Relaxed structures: Bi2S2Se

A uniaxial stress strained Bi2S2Se along [1-100]. Positive strain is tensile. Indices refer to the conventional cell of the ordered crystal (R-3m). The atoms and the rest of the lattice relaxed, so that the only stress is the imposed one.

Bi2S2Se (R-3m), relaxed in HSE06+D3(BJ) (our DFT code):
{"group": "R-3m", "cell": {"a": 4.016, "c": 27.537}, "sites": [["Bi", "6c", 0, 0, 0.404], ["S", "6c", 0, 0, 0.2121], ["Se", "3a", 0, 0, 0]]}

Bi2S2Se (R-3m), relaxed in rev-vdW-DF2 (CP2K):
{"group": "R-3m", "cell": {"a": 4.143, "c": 27.746}, "sites": [["Bi", "6c", 0, 0, 0.405], ["S", "6c", 0, 0, 0.2099], ["Se", "3a", 0, 0, 0]]}

Bi2S2Se (R-3m), -0.8% uniaxial strain along [1-100], relaxed in r2SCAN+D3(BJ) (our DFT code):
{"group": "C2/m", "cell": {"a": 6.982, "b": 4.073, "c": 9.769, "beta": 103.48}, "sites": [["Bi", "4i", 0.0972, 0.5, 0.792], ["S", "4i", 0.2147, 0, 0.6439], ["Se", "2a", 0, 0, 0]]}

Bi2S2Se (R-3m), -0.8% uniaxial strain along [1-100], relaxed in rVV10 (our DFT code):
{"group": "C2/m", "cell": {"a": 7.118, "b": 4.152, "c": 9.695, "beta": 103.87}, "sites": [["Bi", "4i", 0.0954, 0.5, 0.7865], ["S", "4i", 0.2116, 0, 0.6346], ["Se", "2a", 0, 0, 0]]}

Bi2S2Se (R-3m), -0.8% uniaxial strain along [1-100], relaxed in HSE06+D3(BJ) (our DFT code):
{"group": "C2/m", "cell": {"a": 6.9, "b": 4.026, "c": 9.474, "beta": 103.7}, "sites": [["Bi", "4i", 0.0958, 0.5, 0.788], ["S", "4i", 0.2122, 0, 0.6361], ["Se", "2a", 0, 0, 0]]}

Bi2S2Se (R-3m), -0.8% uniaxial strain along [1-100], relaxed in rev-vdW-DF2 (CP2K):
{"group": "C2/m", "cell": {"a": 7.119, "b": 4.153, "c": 9.564, "beta": 104.06}, "sites": [["Bi", "4i", 0.095, 0.5, 0.7853], ["S", "4i", 0.21, 0, 0.6298], ["Se", "2a", 0, 0, 0]]}

Bi2S2Se (R-3m), +0.8% uniaxial strain along [1-100], relaxed in r2SCAN+D3(BJ) (our DFT code):
{"group": "C2/m", "cell": {"a": 7.094, "b": 4.054, "c": 9.744, "beta": 104.34}, "sites": [["Bi", "4i", 0.0974, 0.5, 0.7916], ["S", "4i", 0.2146, 0, 0.644], ["Se", "2a", 0, 0, 0]]}

Bi2S2Se (R-3m), +0.8% uniaxial strain along [1-100], relaxed in rVV10 (our DFT code):
{"group": "C2/m", "cell": {"a": 7.233, "b": 4.134, "c": 9.669, "beta": 104.72}, "sites": [["Bi", "4i", 0.0955, 0.5, 0.786], ["S", "4i", 0.2115, 0, 0.6345], ["Se", "2a", 0, 0, 0]]}

Bi2S2Se (R-3m), +0.8% uniaxial strain along [1-100], relaxed in HSE06+D3(BJ) (our DFT code):
{"group": "C2/m", "cell": {"a": 7.011, "b": 4.006, "c": 9.456, "beta": 104.59}, "sites": [["Bi", "4i", 0.0963, 0.5, 0.7877], ["S", "4i", 0.2123, 0, 0.6363], ["Se", "2a", 0, 0, 0]]}

Bi2S2Se (R-3m), +0.8% uniaxial strain along [1-100], relaxed in rev-vdW-DF2 (CP2K):
{"group": "C2/m", "cell": {"a": 7.233, "b": 4.134, "c": 9.54, "beta": 104.91}, "sites": [["Bi", "4i", 0.0952, 0.5, 0.7849], ["S", "4i", 0.21, 0, 0.6297], ["Se", "2a", 0, 0, 0]]}

Bi2S2Se (R-3m), +1.6% uniaxial strain along [1-100], relaxed in r2SCAN+D3(BJ) (our DFT code):
{"group": "C2/m", "cell": {"a": 7.151, "b": 4.046, "c": 9.73, "beta": 104.75}, "sites": [["Bi", "4i", 0.0977, 0.5, 0.7913], ["S", "4i", 0.2147, 0, 0.644], ["Se", "2a", 0, 0, 0]]}

Bi2S2Se (R-3m), +1.6% uniaxial strain along [1-100], relaxed in rVV10 (our DFT code):
{"group": "C2/m", "cell": {"a": 7.29, "b": 4.125, "c": 9.655, "beta": 105.13}, "sites": [["Bi", "4i", 0.0956, 0.5, 0.7858], ["S", "4i", 0.2115, 0, 0.6345], ["Se", "2a", 0, 0, 0]]}

Bi2S2Se (R-3m), +1.6% uniaxial strain along [1-100], relaxed in HSE06+D3(BJ) (our DFT code):
{"group": "C2/m", "cell": {"a": 7.066, "b": 3.998, "c": 9.446, "beta": 105.02}, "sites": [["Bi", "4i", 0.0965, 0.5, 0.7875], ["S", "4i", 0.2123, 0, 0.6364], ["Se", "2a", 0, 0, 0]]}

Bi2S2Se (R-3m), +1.6% uniaxial strain along [1-100], relaxed in rev-vdW-DF2 (CP2K):
{"group": "C2/m", "cell": {"a": 7.29, "b": 4.125, "c": 9.528, "beta": 105.34}, "sites": [["Bi", "4i", 0.0951, 0.5, 0.7846], ["S", "4i", 0.2098, 0, 0.6297], ["Se", "2a", 0, 0, 0]]}

Bi2S2Se (R-3m), +1.6% uniaxial strain along [1-100], other dimensions held, relaxed in r2SCAN+D3(BJ) (our DFT code):
{"group": "C2/m", "cell": {"a": 7.151, "b": 4.064, "c": 9.765, "beta": 104.13}, "sites": [["Bi", "4i", 0.0997, 0.5, 0.7926], ["S", "4i", 0.2184, 0, 0.6464], ["Se", "2a", 0, 0, 0]]}

Bi2S2Se (R-3m), +1.6% uniaxial strain along [1-100], other dimensions held, relaxed in rVV10 (our DFT code):
{"group": "C2/m", "cell": {"a": 7.29, "b": 4.143, "c": 9.691, "beta": 104.52}, "sites": [["Bi", "4i", 0.0972, 0.5, 0.7868], ["S", "4i", 0.2147, 0, 0.6367], ["Se", "2a", 0, 0, 0]]}

Bi2S2Se (R-3m), +1.6% uniaxial strain along [1-100], other dimensions held, relaxed in HSE06+D3(BJ) (our DFT code):
{"group": "C2/m", "cell": {"a": 7.067, "b": 4.016, "c": 9.478, "beta": 104.39}, "sites": [["Bi", "4i", 0.0982, 0.5, 0.7886], ["S", "4i", 0.2157, 0, 0.6386], ["Se", "2a", 0, 0, 0]]}

Bi2S2Se (R-3m), +1.6% uniaxial strain along [1-100], other dimensions held, relaxed in rev-vdW-DF2 (CP2K):
{"group": "C2/m", "cell": {"a": 7.291, "b": 4.143, "c": 9.563, "beta": 104.72}, "sites": [["Bi", "4i", 0.0967, 0.5, 0.7856], ["S", "4i", 0.2128, 0, 0.6319], ["Se", "2a", 0, 0, 0]]}
